Relaxed structures: MgZnO2

One point defect at a time was put into MgZnO2: O vacancy; Mg vacancy; Mg-on-Zn antisite. The perfect cell has 64 atoms. Its lattice was held, and the atoms relaxed.

A neutral O vacancy in MgZnO2 (R-3m), 64-atom cell, relaxed in PBEsol:
{"group": "R3m", "cell": {"a": 12.023, "c": 14.609}, "sites": [["Mg", "3a", 0, 0, 0.5014], ["Mg", "9b", 0.0871, 0.1742, 0.1629], ["Mg", "9b", 0.1667, 0.0834, 0.8341], ["Mg", "9b", 0.167, 0.334, 0.8339], ["Mg", "18c", 0.0843, 0.4176, 0.1663], ["O", "3a", 0, 0, 0.7531], ["O", "9b", 0.0835, 0.1671, 0.9155], ["O", "9b", 0.0843, 0.1686, 0.4216], ["O", "9b", 0.1643, 0.0821, 0.0881], ["O", "9b", 0.1669, 0.0835, 0.5824], ["O", "9b", 0.1671, 0.3343, 0.5827], ["O", "9b", 0.1682, 0.3364, 0.0833], ["O", "18c", 0.0004, 0.2504, 0.7527], ["O", "18c", 0.0012, 0.2497, 0.2475], ["Zn", "3a", 0, 0, 0.0006], ["Zn", "9b", 0.0002, 0.5001, 0.0009], ["Zn", "9b", 0.0834, 0.1669, 0.6675], ["Zn", "9b", 0.1495, 0.0747, 0.3269], ["Zn", "18c", 0.0016, 0.2525, 0.9998]]}

A neutral Mg vacancy in MgZnO2 (R-3m), 64-atom cell, spin-polarized, relaxed in PBEsol:
{"group": "R-3m", "cell": {"a": 12.023, "c": 14.609}, "sites": [["Mg", "9d", 0, 0.5, 0.5], ["Mg", "18g", 0, 0.2467, 0.5], ["Mg", "18h", 0.0834, 0.1669, 0.1669], ["O", "6c", 0, 0, 0.2481], ["O", "18h", 0.0011, 0.5005, 0.2476], ["O", "18h", 0.0833, 0.1666, 0.915], ["O", "18h", 0.0896, 0.1792, 0.4112], ["O", "36i", 0.0011, 0.2506, 0.7524], ["Zn", "3a", 0, 0, 0], ["Zn", "9e", 0, 0.5, 0], ["Zn", "18f", 0, 0.2509, 0], ["Zn", "18h", 0.0815, 0.163, 0.6634]]}

A neutral Mg-on-Zn antisite in MgZnO2 (R-3m), 64-atom cell, relaxed in PBEsol:
{"group": "R-3m", "cell": {"a": 12.023, "c": 14.609}, "sites": [["Mg", "3a", 0, 0, 0], ["Mg", "3b", 0, 0, 0.5], ["Mg", "9d", 0, 0.5, 0.5], ["Mg", "18g", 0, 0.25, 0.5], ["Mg", "18h", 0.0834, 0.1668, 0.1672], ["O", "6c", 0, 0, 0.2484], ["O", "18h", 0, 0.5, 0.2478], ["O", "18h", 0.0824, 0.1649, 0.915], ["O", "18h", 0.0834, 0.1668, 0.4188], ["O", "36i", 0.0002, 0.2502, 0.752], ["Zn", "9e", 0, 0.5, 0], ["Zn", "18f", 0, 0.2496, 0], ["Zn", "18h", 0.0834, 0.1668, 0.6665]]}
